Relaxed structures: Ag3Cu3In2

A uniaxial stress strained Ag3Cu3In2 along [100]. Positive strain is tensile. Indices refer to the conventional cell of the ordered crystal (Pmm2). The atoms and the rest of the lattice relaxed, so that the only stress is the imposed one.

Ag3Cu3In2 (Pmm2), relaxed in PBEsol (VASP):
{"group": "Pmm2", "cell": {"a": 2.912, "b": 8.519, "c": 5.332}, "sites": [["Ag", "1d", 0.5, 0.5, 0.5481], ["Ag", "2g", 0, 0.2678, 0.3041], ["Cu", "1b", 0, 0.5, 0.976], ["Cu", "2h", 0.5, 0.2627, 0.8563], ["In", "1a", 0, 0, 0.9872], ["In", "1c", 0.5, 0, 0.5013]]}

Ag3Cu3In2 (Pmm2), -2% uniaxial strain along [100], relaxed in PBEsol (VASP):
{"group": "Pmm2", "cell": {"a": 2.854, "b": 8.542, "c": 5.406}, "sites": [["Ag", "1d", 0.5, 0.5, 0.5527], ["Ag", "2g", 0, 0.2691, 0.3011], ["Cu", "1b", 0, 0.5, 0.9782], ["Cu", "2h", 0.5, 0.2628, 0.8555], ["In", "1a", 0, 0, 0.9879], ["In", "1c", 0.5, 0, 0.5013]]}

Ag3Cu3In2 (Pmm2), -1% uniaxial strain along [100], relaxed in PBEsol (VASP):
{"group": "Pmm2", "cell": {"a": 2.883, "b": 8.52, "c": 5.376}, "sites": [["Ag", "1d", 0.5, 0.5, 0.5509], ["Ag", "2g", 0, 0.2686, 0.3022], ["Cu", "1b", 0, 0.5, 0.9769], ["Cu", "2h", 0.5, 0.2627, 0.8561], ["In", "1a", 0, 0, 0.9876], ["In", "1c", 0.5, 0, 0.5015]]}

Ag3Cu3In2 (Pmm2), +1% uniaxial strain along [100], relaxed in PBEsol (VASP):
{"group": "Pmm2", "cell": {"a": 2.941, "b": 8.623, "c": 5.191}, "sites": [["Ag", "1d", 0.5, 0.5, 0.5383], ["Ag", "2g", 0, 0.2651, 0.3106], ["Cu", "1b", 0, 0.5, 0.9781], ["Cu", "2h", 0.5, 0.2634, 0.8531], ["In", "1a", 0, 0, 0.9881], ["In", "1c", 0.5, 0, 0.5014]]}

Ag3Cu3In2 (Pmm2), +2% uniaxial strain along [100], relaxed in PBEsol (VASP):
{"group": "Pmm2", "cell": {"a": 2.971, "b": 8.605, "c": 5.168}, "sites": [["Ag", "1d", 0.5, 0.5, 0.5363], ["Ag", "2g", 0, 0.2648, 0.3118], ["Cu", "1b", 0, 0.5, 0.9764], ["Cu", "2h", 0.5, 0.2634, 0.854], ["In", "1a", 0, 0, 0.9878], ["In", "1c", 0.5, 0, 0.5013]]}

Ag3Cu3In2 (Pmm2), +2% uniaxial strain along [100], other dimensions held, relaxed in PBEsol (VASP):
{"group": "Pmm2", "cell": {"a": 2.971, "b": 8.52, "c": 5.332}, "sites": [["Ag", "1d", 0.5, 0.5, 0.5468], ["Ag", "2g", 0, 0.268, 0.3043], ["Cu", "1b", 0, 0.5, 0.9711], ["Cu", "2h", 0.5, 0.263, 0.8597], ["In", "1a", 0, 0, 0.9863], ["In", "1c", 0.5, 0, 0.5011]]}
